Sc4Ru2ZnGa (R-3m)

The starting structure is a calculated one from the Alexandria database (agm004791640).

Method
The geometry is from r2SCAN (our DFT code, 500 eV cutoff) under symmetry constraints. Single-point runs followed with the hybrid HSE06 (our DFT code). Values from PBEsol (our DFT code) and the machine-learned potential PET-MAD-S 1.6 follow a separate relaxation.

Computing times, on virtual CPUs of a shared Intel Xeon server
Method | k-points | One run
r2SCAN (our DFT code) | 9×9×9 | 1.8 min on 1 CPU
r2SCAN (VASP) | 9×9×9 | not given
PBEsol (our DFT code) | 9×9×9 | 1.8 min on 1 CPU
r2SCAN+rVV10 (our DFT code) | 9×9×9 | 95 s on 4 CPUs
HSE06 (our DFT code) | 9×9×9 | 61 s on 16 CPUs
PET-MAD-S 1.6 | n/a | under 1 s on 1 CPU
One run is the wall time to compute the 8-atom cell from scratch, at fixed geometry with those k-points, plus any analysis of its bands, orbitals and charges, which differs between methods.

HSE06 tends to make a metal's bands too wide and its moments too large, so a GGA is often nearer to measurement. The density of states is a broadened average over interpolated bands, and can be 20% or more from the value at the Fermi level itself.

Structure
The crystal is trigonal (R-3m). Its primitive cell in extended XYZ format, in Å:
8
Lattice="-4.6063 0 0 -2.3031 3.9892 0 2.3031 -1.3297 -7.5268" pbc="T T T"
Sc -4.606 2.659 -4.729
Sc 0 0 -2.798
Sc -2.303 1.33 -6.608
Sc -2.303 1.33 -0.919
Zn 0 0 0
Ga -2.303 1.33 -3.763
Ru -4.606 2.659 -1.895
Ru 0 0 -5.632

Stability
At 0 K, PBEsol finds no imaginary vibration at the zone centre.

Properties
Property | Method and value
Formation energy (eV/atom) | r2SCAN gives −0.600, PBEsol gives −0.534, PET-MAD-S 1.6 gives −0.628
Volume per atom (Å³) | r2SCAN gives 17.29, PBEsol gives 16.86, PET-MAD-S 1.6 gives 17.30
Bulk modulus (GPa) | PBEsol gives 122, PET-MAD-S 1.6 gives 105
Density of states at E_F (states/eV per atom) | r2SCAN gives 0.52, HSE06 gives 0.42, PBEsol gives 0.56
Shear modulus (GPa) | PBEsol gives 44, PET-MAD-S 1.6 gives 50
Debye temperature from elasticity (K) | PBEsol gives 341, PET-MAD-S 1.6 gives 364
Highest phonon at Γ (cm⁻¹) | PBEsol gives 254, PET-MAD-S 1.6 gives 253

It has no band gap in r2SCAN, and the states at the Fermi level are mainly Sc d and Ru d. It has none in HSE06 either.